Relaxed structures: ScAlO3

A uniaxial stress strained ScAlO3 along [100]. Positive strain is tensile. Indices refer to the conventional cell of the ordered crystal (C2/m). The atoms and the rest of the lattice relaxed, so that the only stress is the imposed one.

ScAlO3 (C2/m), -0.75% uniaxial strain along [100], relaxed in PBEsol (VASP):
{"group": "C2/m", "cell": {"a": 12.499, "b": 3.123, "c": 5.85, "beta": 101.8}, "sites": [["Al", "4i", 0.0891, 0, 0.7908], ["O", "4i", 0.0169, 0.5, 0.7476], ["O", "4i", 0.1548, 0, 0.088], ["O", "4i", 0.1707, 0, 0.573], ["Sc", "4i", 0.1542, 0.5, 0.3105]]}

ScAlO3 (C2/m), -1.5% uniaxial strain along [100], relaxed in PBEsol (VASP):
{"group": "C2/m", "cell": {"a": 12.405, "b": 3.129, "c": 5.86, "beta": 101.79}, "sites": [["Al", "4i", 0.0897, 0, 0.7921], ["O", "4i", 0.0177, 0.5, 0.7489], ["O", "4i", 0.1554, 0, 0.089], ["O", "4i", 0.1703, 0, 0.572], ["Sc", "4i", 0.1541, 0.5, 0.3107]]}

ScAlO3 (C2/m), -2.25% uniaxial strain along [100], relaxed in PBEsol (VASP):
{"group": "C2/m", "cell": {"a": 12.311, "b": 3.136, "c": 5.871, "beta": 101.8}, "sites": [["Al", "4i", 0.0904, 0, 0.7933], ["O", "4i", 0.0185, 0.5, 0.7503], ["O", "4i", 0.1562, 0, 0.0899], ["O", "4i", 0.1698, 0, 0.5708], ["Sc", "4i", 0.154, 0.5, 0.3107]]}

ScAlO3 (C2/m), -2.25% uniaxial strain along [100], other dimensions held, relaxed in PBEsol (VASP):
{"group": "C2/m", "cell": {"a": 12.311, "b": 3.116, "c": 5.835, "beta": 101.56}, "sites": [["Al", "4i", 0.0896, 0, 0.792], ["O", "4i", 0.0173, 0.5, 0.7497], ["O", "4i", 0.157, 0, 0.0878], ["O", "4i", 0.1698, 0, 0.5702], ["Sc", "4i", 0.1547, 0.5, 0.3097]]}
